Relaxed structures: La3Ta2N6

The outermost plane of Ta on both faces of a (101) film of La3Ta2N6 was replaced by V, Cr or Sb. The film has 33 atoms in its cell. They relaxed, at the in-plane lattice that an earlier step gave it.

A (101) film of La3Ta2N6, about 12 Å thick, relaxed in PBEsol:
33
Lattice="4.0475 0 0 -2.0237 10.1774 0 0 0 24.2259" pbc="T T F"
N 0 1.259 6.411
Ta 2.024 1.655 6.709
N 2.024 3.403 7.447
La 2.024 5.834 7.615
N 0 7.3 7.703
La 2.024 9.402 8.136
N 2.024 0.711 8.376
La 0 2.783 8.97
N 0 5.074 9.631
Ta 0 7.033 9.736
N 2.024 7.299 9.782
N 0 0.397 10.357
Ta 2.024 0.676 10.521
N 2.024 2.602 10.874
La 2.024 5.023 11.395
N 0 6.955 11.83
La 2.024 8.568 12.113
N 2.024 0.004 12.396
La 0 1.935 12.831
N 0 4.356 13.351
Ta 0 6.282 13.705
N 2.024 6.562 13.869
N 2.024 9.837 14.443
Ta 0 10.103 14.49
N 2.024 1.885 14.595
La 2.024 4.175 15.256
N 0 6.247 15.85
La 2.024 7.734 16.09
N 0 9.836 16.523
La 0 1.125 16.611
N 0 3.556 16.779
Ta 0 5.303 17.516
N 2.024 5.7 17.815

A (101) film of La3Ta2N6, about 12 Å thick, relaxed in r2SCAN:
33
Lattice="4.0475 0 0 -2.0237 10.1774 0 0 0 24.2259" pbc="T T F"
N 0 1.237 6.321
Ta 2.024 1.646 6.639
N 2.024 3.405 7.343
La 2.024 5.827 7.53
N 0 7.305 7.666
La 2.024 9.389 8.093
N 2.024 0.741 8.328
La 0 2.775 8.924
N 0 5.063 9.595
Ta 0 7.019 9.699
N 2.024 7.277 9.757
N 0 0.401 10.332
Ta 2.024 0.671 10.514
N 2.024 2.603 10.843
La 2.024 5.01 11.379
N 0 6.925 11.826
La 2.024 8.568 12.113
N 2.024 0.033 12.4
La 0 1.948 12.847
N 0 4.355 13.382
Ta 0 6.287 13.712
N 2.024 6.557 13.894
N 2.024 9.859 14.469
Ta 0 10.117 14.527
N 2.024 1.895 14.63
La 2.024 4.183 15.302
N 0 6.217 15.898
La 2.024 7.746 16.133
N 0 9.831 16.56
La 0 1.131 16.696
N 0 3.553 16.883
Ta 0 5.313 17.587
N 2.024 5.721 17.905

A (101) film of La3Ta2N6, about 12 Å thick, with V for the outermost Ta, relaxed in PBEsol:
33
Lattice="4.0475 0 0 -2.0237 10.1774 0 0 0 24.4028" pbc="T T F"
N 0 1.376 6.735
V 2.024 1.713 6.966
N 2.024 3.346 7.57
La 2.024 5.858 7.695
N 0 7.298 7.764
La 2.024 9.503 8.194
N 2.024 0.773 8.538
La 0 2.762 9.023
N 0 5.095 9.672
Ta 0 7.039 9.807
N 2.024 7.33 9.84
N 0 0.383 10.508
Ta 2.024 0.703 10.623
N 2.024 2.601 11.035
La 2.024 5.03 11.484
N 0 6.97 11.885
La 2.024 8.568 12.201
N 0 10.166 12.518
La 0 1.929 12.919
N 0 4.358 13.368
Ta 0 6.255 13.779
N 2.024 6.576 13.895
N 2.024 9.806 14.563
Ta 0 10.097 14.595
N 2.024 1.864 14.731
La 2.024 4.197 15.38
N 0 6.186 15.865
La 2.024 7.633 16.209
N 0 9.837 16.638
La 0 1.1 16.708
N 0 3.612 16.833
V 0 5.246 17.436
N 2.024 5.582 17.668

A (101) film of La3Ta2N6, about 12 Å thick, with V for the outermost Ta, relaxed in r2SCAN:
33
Lattice="4.0475 0 0 -2.0237 10.1774 0 0 0 24.4028" pbc="T T F"
N 0 1.347 6.657
V 2.024 1.705 6.902
N 2.024 3.347 7.474
La 2.024 5.854 7.614
N 0 7.32 7.73
La 2.024 9.486 8.145
N 2.024 0.796 8.508
La 0 2.754 8.972
N 0 5.088 9.623
Ta 0 7.022 9.776
N 2.024 7.314 9.817
N 0 0.385 10.493
Ta 2.024 0.706 10.61
N 2.024 2.602 11.012
La 2.024 5.023 11.475
N 0 6.941 11.876
La 2.024 8.568 12.201
N 2.024 0.018 12.527
La 0 1.935 12.928
N 0 4.356 13.391
Ta 0 6.252 13.793
N 2.024 6.574 13.91
N 2.024 9.822 14.586
Ta 0 10.113 14.627
N 2.024 1.871 14.779
La 2.024 4.204 15.431
N 0 6.163 15.895
La 2.024 7.65 16.258
N 0 9.816 16.673
La 0 1.104 16.789
N 0 3.611 16.929
V 0 5.253 17.501
N 2.024 5.611 17.746

A (101) film of La3Ta2N6, about 12 Å thick, with Cr for the outermost Ta, spin-polarized, relaxed in PBEsol:
33
Lattice="4.0475 0 0 -2.0237 10.1774 0 0 0 24.4028" pbc="T T F"
N 0 1.42 6.801
Cr 2.024 1.7 7
N 2.024 3.388 7.611
La 2.024 5.792 7.696
N 0 7.345 7.793
La 2.024 9.491 8.16
N 2.024 0.703 8.555
La 0 2.778 8.971
N 0 5.11 9.661
Ta 0 7.03 9.795
N 2.024 7.341 9.872
N 0 0.362 10.508
Ta 2.024 0.716 10.623
N 2.024 2.581 11.109
La 2.024 5.017 11.498
N 0 6.995 11.899
La 2.024 8.568 12.201
N 0 10.141 12.504
La 0 1.942 12.905
N 0 4.377 13.293
Ta 0 6.242 13.78
N 2.024 6.597 13.895
N 2.024 9.795 14.531
Ta 0 10.105 14.608
N 2.024 1.849 14.742
La 2.024 4.181 15.431
N 0 6.255 15.847
La 2.024 7.644 16.243
N 0 9.791 16.61
La 0 1.166 16.707
N 0 3.57 16.791
Cr 0 5.258 17.403
N 2.024 5.539 17.602

A (101) film of La3Ta2N6, about 12 Å thick, with Cr for the outermost Ta, spin-polarized, relaxed in r2SCAN:
33
Lattice="4.0475 0 0 -2.0237 10.1774 0 0 0 24.4028" pbc="T T F"
N 0 1.38 6.684
Cr 2.024 1.678 6.883
N 2.024 3.428 7.526
La 2.024 5.768 7.598
N 0 7.367 7.771
La 2.024 9.474 8.094
N 2.024 0.702 8.528
La 0 2.774 8.873
N 0 5.101 9.631
Ta 0 7 9.76
N 2.024 7.335 9.861
N 0 0.352 10.489
Ta 2.024 0.733 10.599
N 2.024 2.581 11.086
La 2.024 5.013 11.491
N 0 6.978 11.9
La 2.024 8.568 12.201
N 0 10.157 12.503
La 0 1.945 12.911
N 0 4.378 13.317
Ta 0 6.226 13.804
N 2.024 6.607 13.914
N 2.024 9.8 14.542
Ta 0 10.136 14.642
N 2.024 1.857 14.772
La 2.024 4.185 15.53
N 0 6.256 15.875
La 2.024 7.662 16.309
N 0 9.769 16.632
La 0 1.19 16.804
N 0 3.531 16.877
Cr 0 5.281 17.52
N 2.024 5.579 17.718

A (101) film of La3Ta2N6, about 12 Å thick, with Sb for the outermost Ta, relaxed in PBEsol:
33
Lattice="4.0475 0 0 -2.0237 10.1774 0 0 0 24.4028" pbc="T T F"
Sb 2.024 1.928 6.335
N 0 1.315 6.807
N 2.024 3.568 7.552
La 2.024 5.887 7.642
N 0 7.334 7.819
La 2.024 9.48 8.189
N 2.024 0.582 8.601
La 0 2.766 8.863
N 0 5.086 9.72
Ta 0 6.985 9.825
N 2.024 7.321 9.889
N 0 0.348 10.534
Ta 2.024 0.729 10.598
N 2.024 2.598 11.051
La 2.024 4.995 11.503
N 0 7.034 11.911
La 2.024 8.568 12.201
N 0 10.102 12.492
La 0 1.963 12.9
N 0 4.36 13.352
Ta 0 6.229 13.804
N 2.024 6.61 13.869
N 2.024 9.814 14.514
Ta 0 10.151 14.578
N 2.024 1.872 14.683
La 2.024 4.192 15.54
N 0 6.377 15.802
La 2.024 7.655 16.214
N 0 9.802 16.583
La 0 1.071 16.76
N 0 3.39 16.851
N 2.024 5.643 17.596
Sb 0 5.03 18.068

A (101) film of La3Ta2N6, about 12 Å thick, with Sb for the outermost Ta, relaxed in r2SCAN:
33
Lattice="4.0475 0 0 -2.0237 10.1774 0 0 0 24.4028" pbc="T T F"
Sb 2.024 2.029 6.108
N 0 1.338 6.648
N 2.024 3.566 7.416
La 2.024 5.916 7.534
N 0 7.345 7.75
La 2.024 9.505 8.13
N 2.024 0.57 8.621
La 0 2.761 8.77
N 0 5.081 9.645
Ta 0 6.972 9.77
N 2.024 7.33 9.826
N 0 0.361 10.554
Ta 2.024 0.742 10.604
N 2.024 2.61 11.023
La 2.024 4.993 11.475
N 0 7.009 11.866
La 2.024 8.568 12.201
N 0 10.127 12.536
La 0 1.965 12.927
N 0 4.348 13.38
Ta 0 6.216 13.799
N 2.024 6.597 13.849
N 2.024 9.806 14.577
Ta 0 10.163 14.633
N 2.024 1.877 14.758
La 2.024 4.197 15.633
N 0 6.388 15.781
La 2.024 7.63 16.273
N 0 9.79 16.653
La 0 1.043 16.869
N 0 3.392 16.987
N 2.024 5.62 17.755
Sb 0 4.93 18.295
